Relaxed structures: PdAuAl4

The outermost plane of Al on both faces of a (101) film of PdAuAl4 was replaced by Ga, In or Sn. The film has 24 atoms in its cell. They relaxed, at the in-plane lattice that an earlier step gave it.

A (101) film of PdAuAl4, about 14 Å thick ({111} on the underlying cubic axes), relaxed in PBEsol:
24
Lattice="7.3274 0 0 0 4.1812 0 0 0 25.0807" pbc="T T F"
Al 0.036 0 6.752
Al 3.768 2.091 6.765
Pd 4.96 0 7.416
Au 1.3 2.091 7.39
Al 6.155 2.091 8.213
Al 2.568 0 8.274
Al 4.937 0 9.934
Al 1.374 2.091 10
Pd 2.561 0 10.837
Au 6.226 2.091 10.825
Al 3.757 2.091 11.642
Al 0.172 0 11.701
Al 2.554 0 13.38
Al 6.297 2.091 13.439
Pd 0.165 0 14.244
Au 3.828 2.091 14.256
Al 5.117 0 15.147
Al 1.352 2.091 15.08
Al 0.159 0 16.807
Al 3.899 2.091 16.868
Pd 5.094 0 17.665
Au 1.427 2.091 17.691
Al 2.691 0 18.328
Al 6.286 2.091 18.316

A (101) film of PdAuAl4, about 14 Å thick ({111} on the underlying cubic axes), with Ga for the outermost Al, relaxed in PBEsol:
24
Lattice="7.3274 0 0 0 4.1812 0 0 0 24.5769" pbc="T T F"
Ga 0.029 0 6.417
Ga 3.788 2.091 6.46
Pd 4.97 0 7.171
Au 1.309 2.091 7.165
Al 2.583 0 8.025
Al 6.164 2.091 7.97
Al 4.944 0 9.681
Al 1.374 2.091 9.757
Pd 2.563 0 10.583
Au 6.23 2.091 10.585
Al 3.759 2.091 11.38
Al 0.176 0 11.45
Al 2.551 0 13.127
Al 6.294 2.091 13.197
Pd 0.163 0 13.994
Au 3.824 2.091 13.992
Al 1.352 2.091 14.82
Al 5.11 0 14.896
Al 0.143 0 16.551
Al 3.89 2.091 16.607
Pd 5.084 0 17.406
Au 1.417 2.091 17.412
Ga 6.266 2.091 18.117
Ga 2.697 0 18.16

A (101) film of PdAuAl4, about 14 Å thick ({111} on the underlying cubic axes), with In for the outermost Al, relaxed in PBEsol:
24
Lattice="7.3274 0 0 0 4.1812 0 0 0 24.5769" pbc="T T F"
In 7.309 0 5.912
In 3.773 2.091 5.997
Pd 4.952 0 7.189
Au 1.273 2.091 7.167
Al 6.13 2.091 8.023
Al 2.57 0 8.065
Al 4.932 0 9.692
Al 1.346 2.091 9.749
Pd 2.539 0 10.585
Au 6.21 2.091 10.614
Al 0.163 0 11.449
Al 3.736 2.091 11.363
Al 2.563 0 13.128
Al 6.318 2.091 13.214
Pd 0.187 0 13.992
Au 3.844 2.091 13.963
Al 1.38 2.091 14.828
Al 5.122 0 14.885
Al 0.156 0 16.512
Al 3.924 2.091 16.554
Pd 5.102 0 17.388
Au 1.454 2.091 17.41
In 6.281 2.091 18.58
In 2.745 0 18.665

A (101) film of PdAuAl4, about 14 Å thick ({111} on the underlying cubic axes), with Sn for the outermost Al, relaxed in PBEsol:
24
Lattice="7.3274 0 0 0 4.1812 0 0 0 24.5769" pbc="T T F"
Sn 0.006 0 5.973
Sn 3.795 2.091 6.039
Pd 4.966 0 7.186
Au 1.3 2.091 7.18
Al 2.574 0 8.021
Al 6.161 2.091 7.979
Al 4.941 0 9.688
Al 1.362 2.091 9.765
Pd 2.553 0 10.562
Au 6.222 2.091 10.58
Al 3.751 2.091 11.401
Al 0.17 0 11.473
Al 2.556 0 13.104
Al 6.303 2.091 13.176
Pd 0.173 0 14.015
Au 3.832 2.091 13.997
Al 1.364 2.091 14.812
Al 5.113 0 14.889
Al 0.153 0 16.556
Al 3.893 2.091 16.597
Pd 5.088 0 17.391
Au 1.426 2.091 17.397
Sn 6.259 2.091 18.538
Sn 2.721 0 18.604
